Relaxed structures: TaC

In TaC, a fraction x of the C atoms was replaced by Si. Every composition used one cell of 8 atoms with 4 of these sites, and the atoms and the lattice relaxed.

Ta2SiC (P4/mmm), relaxed in PBE:
{"group": "P4/mmm", "cell": {"a": 3.415, "c": 4.853}, "sites": [["C", "1c", 0.5, 0.5, 0], ["Si", "1b", 0, 0, 0.5], ["Ta", "1a", 0, 0, 0], ["Ta", "1d", 0.5, 0.5, 0.5]]}

Ta2SiC (P4/mmm), relaxed in r2SCAN:
{"group": "P4/mmm", "cell": {"a": 3.4, "c": 4.836}, "sites": [["C", "1c", 0.5, 0.5, 0], ["Si", "1b", 0, 0, 0.5], ["Ta", "1a", 0, 0, 0], ["Ta", "1d", 0.5, 0.5, 0.5]]}

TaSi (Fm-3m), relaxed in PBE:
{"group": "Fm-3m", "cell": {"a": 5.149}, "sites": [["Si", "4b", 0, 0, 0.5], ["Ta", "4a", 0, 0, 0]]}

TaSi (Fm-3m), relaxed in r2SCAN:
{"group": "Fm-3m", "cell": {"a": 5.127}, "sites": [["Si", "4b", 0, 0, 0.5], ["Ta", "4a", 0, 0, 0]]}
